Relaxed structures: NbNO2F6

In NbNO2F6 at 1 GPa, every Nb atom was replaced by P, As or Ta. Each began in the structure of NbNO2F6, and the atoms and the lattice relaxed at 1 GPa within its symmetry.

NbNO2F6 (C2/m), at 1 GPa, relaxed in HSE06+D3 (VASP) (doubtful: two programs disagree under rev-vdW-DF2):
{"group": "C2/m", "cell": {"a": 8.868, "b": 6.071, "c": 5.018, "beta": 91.7}, "sites": [["F", "4i", 0.1352, 0, 0.2964], ["F", "8j", 0.1119, 0.2248, 0.8322], ["N", "2d", 0, 0.5, 0.5], ["Nb", "2a", 0, 0, 0], ["O", "4i", 0.1085, 0.5, 0.3903]]}

NbNO2F6 (C2/m), at 1 GPa, relaxed in optPBE-vdW (VASP):
{"group": "C2/m", "cell": {"a": 8.861, "b": 6.009, "c": 5.001, "beta": 90.55}, "sites": [["F", "4i", 0.13, 0, 0.3073], ["F", "8j", 0.118, 0.2305, 0.8348], ["N", "2d", 0, 0.5, 0.5], ["Nb", "2a", 0, 0, 0], ["O", "4i", 0.1099, 0.5, 0.3827]]}

NbNO2F6 (C2/m), at 1 GPa, relaxed in vdW-DF-cx (SIESTA):
{"group": "C2/m", "cell": {"a": 8.821, "b": 5.74, "c": 4.932, "beta": 90.26}, "sites": [["F", "4i", 0.1243, 0, 0.6844], ["F", "8j", 0.1216, 0.2406, 0.1612], ["N", "2d", 0, 0.5, 0.5], ["Nb", "2a", 0, 0, 0], ["O", "4i", 0.1128, 0.5, 0.6191]]}

PNO2F6 (C2/m), at 1 GPa, relaxed in HSE06+D3 (VASP):
{"group": "C2/m", "cell": {"a": 8.572, "b": 5.61, "c": 4.84, "beta": 91.16}, "sites": [["F", "4i", 0.1172, 0, 0.7458], ["F", "8j", 0.1034, 0.2042, 0.1514], ["N", "2d", 0, 0.5, 0.5], ["O", "4i", 0.1187, 0.5, 0.6021], ["P", "2a", 0, 0, 0]]}

PNO2F6 (C2/m), at 1 GPa, relaxed in rev-vdW-DF2 (VASP):
{"group": "C2/m", "cell": {"a": 8.53, "b": 5.52, "c": 4.79, "beta": 91.27}, "sites": [["F", "4i", 0.1148, 0, 0.7329], ["F", "8j", 0.1082, 0.2106, 0.1494], ["N", "2d", 0, 0.5, 0.5], ["O", "4i", 0.1202, 0.5, 0.6083], ["P", "2a", 0, 0, 0]]}

PNO2F6 (C2/m), at 1 GPa, relaxed in r2SCAN+D3(BJ) (VASP):
{"group": "C2/m", "cell": {"a": 8.435, "b": 5.469, "c": 4.737, "beta": 91.26}, "sites": [["F", "4i", 0.1148, 0, 0.7328], ["F", "8j", 0.1082, 0.2102, 0.1494], ["N", "2d", 0, 0.5, 0.5], ["O", "4i", 0.1205, 0.5, 0.6096], ["P", "2a", 0, 0, 0]]}

PNO2F6 (C2/m), at 1 GPa, relaxed in optPBE-vdW (VASP):
{"group": "C2/m", "cell": {"a": 8.57, "b": 5.571, "c": 4.834, "beta": 91.44}, "sites": [["F", "4i", 0.1143, 0, 0.7341], ["F", "8j", 0.1084, 0.2096, 0.1487], ["N", "2d", 0, 0.5, 0.5], ["O", "4i", 0.1201, 0.5, 0.6076], ["P", "2a", 0, 0, 0]]}

PNO2F6 (C2/m), at 1 GPa, relaxed in vdW-DF-cx (SIESTA):
{"group": "C2/m", "cell": {"a": 8.528, "b": 5.33, "c": 4.771, "beta": 92.45}, "sites": [["F", "4i", 0.1097, 0, 0.7242], ["F", "8j", 0.1129, 0.2201, 0.1467], ["N", "2d", 0, 0.5, 0.5], ["O", "4i", 0.1221, 0.5, 0.6133], ["P", "2a", 0, 0, 0]]}

AsNO2F6 (C2/m), at 1 GPa, relaxed in HSE06+D3 (VASP):
{"group": "C2/m", "cell": {"a": 8.741, "b": 5.748, "c": 4.936, "beta": 91.01}, "sites": [["As", "2a", 0, 0, 0], ["F", "4i", 0.1221, 0, 0.7275], ["F", "8j", 0.1096, 0.2157, 0.158], ["N", "2d", 0, 0.5, 0.5], ["O", "4i", 0.1146, 0.5, 0.6063]]}

AsNO2F6 (C2/m), at 1 GPa, relaxed in rev-vdW-DF2 (VASP):
{"group": "C2/m", "cell": {"a": 8.706, "b": 5.668, "c": 4.884, "beta": 91.44}, "sites": [["As", "2a", 0, 0, 0], ["F", "4i", 0.1203, 0, 0.7148], ["F", "8j", 0.1147, 0.2228, 0.158], ["N", "2d", 0, 0.5, 0.5], ["O", "4i", 0.1157, 0.5, 0.6141]]}

AsNO2F6 (C2/m), at 1 GPa, relaxed in r2SCAN+D3(BJ) (VASP):
{"group": "C2/m", "cell": {"a": 8.598, "b": 5.602, "c": 4.827, "beta": 91.34}, "sites": [["As", "2a", 0, 0, 0], ["F", "4i", 0.12, 0, 0.7154], ["F", "8j", 0.1143, 0.2218, 0.1571], ["N", "2d", 0, 0.5, 0.5], ["O", "4i", 0.1163, 0.5, 0.6147]]}

AsNO2F6 (C2/m), at 1 GPa, relaxed in optPBE-vdW (VASP):
{"group": "C2/m", "cell": {"a": 8.752, "b": 5.72, "c": 4.93, "beta": 91.7}, "sites": [["As", "2a", 0, 0, 0], ["F", "4i", 0.1197, 0, 0.7161], ["F", "8j", 0.115, 0.2219, 0.1575], ["N", "2d", 0, 0.5, 0.5], ["O", "4i", 0.1155, 0.5, 0.6138]]}

AsNO2F6 (C2/m), at 1 GPa, relaxed in vdW-DF-cx (SIESTA):
{"group": "C2/m", "cell": {"a": 8.733, "b": 5.526, "c": 4.821, "beta": 92.76}, "sites": [["As", "2a", 0, 0, 0], ["F", "4i", 0.1157, 0, 0.7057], ["F", "8j", 0.1188, 0.2309, 0.1576], ["N", "2d", 0, 0.5, 0.5], ["O", "4i", 0.1162, 0.5, 0.624]]}

TaNO2F6 (C2/m), at 1 GPa, relaxed in HSE06+D3 (VASP) (doubtful: two programs disagree under rev-vdW-DF2):
{"group": "C2/m", "cell": {"a": 8.913, "b": 6.089, "c": 5.041, "beta": 92.09}, "sites": [["F", "4i", 0.1363, 0, 0.2973], ["F", "8j", 0.1114, 0.2252, 0.8321], ["N", "2d", 0, 0.5, 0.5], ["O", "4i", 0.1078, 0.5, 0.3918], ["Ta", "2a", 0, 0, 0]]}

TaNO2F6 (C2/m), at 1 GPa, relaxed in rev-vdW-DF2 (VASP) (doubtful: two programs disagree under rev-vdW-DF2):
{"group": "C2/m", "cell": {"a": 8.835, "b": 5.972, "c": 4.967, "beta": 91.17}, "sites": [["F", "4i", 0.1317, 0, 0.3105], ["F", "8j", 0.1176, 0.2319, 0.8343], ["N", "2d", 0, 0.5, 0.5], ["O", "4i", 0.1098, 0.5, 0.3838], ["Ta", "2a", 0, 0, 0]]}

TaNO2F6 (C2/m), at 1 GPa, relaxed in r2SCAN+D3(BJ) (VASP) (doubtful: two programs disagree under rev-vdW-DF2):
{"group": "C2/m", "cell": {"a": 8.745, "b": 5.894, "c": 4.92, "beta": 90.77}, "sites": [["F", "4i", 0.1299, 0, 0.3132], ["F", "8j", 0.119, 0.2339, 0.835], ["N", "2d", 0, 0.5, 0.5], ["O", "4i", 0.1102, 0.5, 0.382], ["Ta", "2a", 0, 0, 0]]}

TaNO2F6 (C2/m), at 1 GPa, relaxed in optPBE-vdW (VASP):
{"group": "C2/m", "cell": {"a": 8.881, "b": 6.018, "c": 5.014, "beta": 90.77}, "sites": [["F", "4i", 0.1305, 0, 0.3087], ["F", "8j", 0.1181, 0.2311, 0.835], ["N", "2d", 0, 0.5, 0.5], ["O", "4i", 0.1098, 0.5, 0.3841], ["Ta", "2a", 0, 0, 0]]}

TaNO2F6 (C2/m), at 1 GPa, relaxed in vdW-DF-cx (SIESTA):
{"group": "C2/m", "cell": {"a": 8.833, "b": 5.726, "c": 4.929, "beta": 90.22}, "sites": [["F", "4i", 0.124, 0, 0.6837], ["F", "8j", 0.1216, 0.241, 0.1607], ["N", "2d", 0, 0.5, 0.5], ["O", "4i", 0.1127, 0.5, 0.6191], ["Ta", "2a", 0, 0, 0]]}
